Relaxed structures: MgCdCl4

Biaxial strain was applied to a sheet of MgCdCl4 in its plane. Positive strain is tensile. Only the atoms relaxed in the strained cells.

A sheet of MgCdCl4, -0.75% biaxial strain in its plane, relaxed in PBEsol (VASP):
12
Lattice="3.6776 0 0 0 12.7976 0 0 0 15.898" pbc="T T F"
Cl 1.839 1.985 6.527
Cl 0 5.314 6.466
Cl 1.839 8.667 6.529
Cl 0 11.735 6.588
Cd 1.839 6.447 7.929
Mg 0 9.649 7.93
Cd 0 3.149 7.969
Mg 1.839 12.744 7.968
Cl 1.839 10.658 9.31
Cl 0 0.928 9.369
Cl 1.839 4.282 9.432
Cl 0 7.61 9.371

A sheet of MgCdCl4, +0.75% biaxial strain in its plane, relaxed in PBEsol (VASP):
12
Lattice="3.7332 0 0 0 12.991 0 0 0 15.898" pbc="T T F"
Cl 0 5.397 6.499
Cl 1.867 8.8 6.549
Cl 1.867 2.015 6.559
Cl 0 11.912 6.608
Cd 1.867 6.548 7.926
Mg 0 9.799 7.926
Cd 0 3.192 7.972
Mg 1.867 12.932 7.972
Cl 0 0.94 9.349
Cl 0 7.725 9.339
Cl 1.867 10.819 9.29
Cl 1.867 4.343 9.399

A sheet of MgCdCl4, +1.5% biaxial strain in its plane, relaxed in PBEsol (VASP):
12
Lattice="3.761 0 0 0 13.0877 0 0 0 15.898" pbc="T T F"
Cl 0 5.439 6.515
Cl 1.881 2.03 6.576
Cl 1.881 8.867 6.558
Cl 0 12 6.618
Cd 1.881 6.599 7.923
Mg 0 9.874 7.923
Cd 0 3.214 7.975
Mg 1.881 13.027 7.975
Cl 0 0.946 9.34
Cl 0 7.782 9.322
Cl 1.881 10.9 9.28
Cl 1.881 4.374 9.383
